Computed properties of Ti2NiAg (P4/mmm)

Ti2NiAg was derived from Sc2NiAg (P4/mmm) by replacing Sc by Ti.

r2SCAN: meta-GGA DFT (our DFT code), gave the structure
PBEsol: plane-wave DFT (our DFT code), relaxed for itself

Computing times, on virtual CPUs of a shared Intel Xeon server
Method | k-points | One run
r2SCAN (our DFT code) | 11×11×5 | 37 s on 1 CPU
PBEsol (our DFT code) | 11×11×5 | 35 s on 1 CPU
rSCAN (VASP) | 11×11×5 | not given
HSE06 (our DFT code) | 9×9×4 | 57 s on 2 CPUs
HSE12s (our DFT code) | 9×9×4 | 67 s on 2 CPUs
RPA@r2SCAN (VASP) | n/a | not given
PBEsol+DMFT (w2dynamics) | 18×18×6 | not given
One run is the wall time to compute the 4-atom cell from scratch, at fixed geometry with those k-points, plus any analysis of its bands, orbitals and charges, which differs between methods. The RPA's time for a cell covers about twenty starts of its program, on the primitive cell and several k-meshes, which count as one run. DMFT's k-points and times are for primitive cells, which can have fewer atoms, and one run covers its bands and all the iterations of its loop.

The cell's proportions changed by 34% as it relaxed. The properties listed below are for a state with no moment on Ni. The plasma energy is the unscreened one, from the bands' slopes on the Fermi surface, which was sampled on a fine grid of its own, and not on the k-mesh. It is not the plasmon's energy, which is shifted by transitions between bands. Among metals that have been measured, Drude fits to optical data mostly come within 10% of such values for simple and noble metals. They are up to about 40% lower for transition metals and their compounds, and lower still for strongly correlated ones. The mean over directions is a root mean square. The resistivity is only the part that phonons cause in a perfect, ordered crystal, by the Boltzmann equation with harmonic phonons and no thermal expansion. In tests, half of 74 compounds measured 1.1 to 2 times r2SCAN's value, or 1.2 to 2.1 times PBEsol's, in part from their defects. A quarter measured more, carbides often several times as much, and a few about a third less than was computed. With a mean free path under about 3 nm a real metal's resistivity begins to saturate. That is left out, and may be why PBEsol puts titanium's and vanadium's about 25% high. Vanadium's is 60% high in r2SCAN, which makes its coupling too strong. The mean over directions is the inverse of the mean conductivity, and is near a polycrystal's value.

Formation energy (eV/atom): r2SCAN gives −0.102, PBEsol gives −0.163
Volume per atom (Å³): r2SCAN gives 14.96, PBEsol gives 14.59
Resistivity from phonons at 300 K (mean over directions), in μΩ cm: r2SCAN gives 32.1, PBEsol gives 25.0
Drude plasma energy (mean over directions), in eV: r2SCAN gives 5.29, PBEsol gives 5.39

It has no band gap in r2SCAN, and the states at the Fermi level are mainly Ti d. It has none in HSE06 or HSE12s either. The machine-learned potential SevenNet-0 has no result, as it relaxes the crystal to another structure. Dynamical mean-field theory (PBEsol+DMFT in w2dynamics; U = 8.5 eV and J = 0.93 eV on Ni d; U = 3.7 eV and J = 0.57 eV on Ti d) describes the paramagnet at 600 K. Such results depend on U and J. The paramagnet is a Fermi liquid. It has a mass enhancement of 1.3 and no large unscreened d moment.

At 0 K, r2SCAN finds no imaginary vibration in a supercell of 200 atoms. The RPA's numerical error is about 5 meV per atom in a crystal with a clear gap and 15 in one without, or at times three times that, so it doesn't resolve smaller differences. Its formation energies count from magnetic elements whose own energies can be 0.1 to 0.2 eV per atom off. In RPA@r2SCAN (VASP), at the r2SCAN geometry, this crystal's formation energy from the elements is −0.068 eV/atom.

The crystal is tetragonal (P4/mmm). Its primitive cell in JSON:
{"lattice_angstrom": [[2.7443, 0.0, 0.0], [0.0, 2.7443, 0.0], [0.0, 0.0, 7.9463]], "species": ["Ti", "Ti", "Ni", "Ag"], "fractional": [[0.0, 0.0, 0.2163], [0.0, 0.0, 0.7837], [0.5, 0.5, 0.0], [0.5, 0.5, 0.5]]}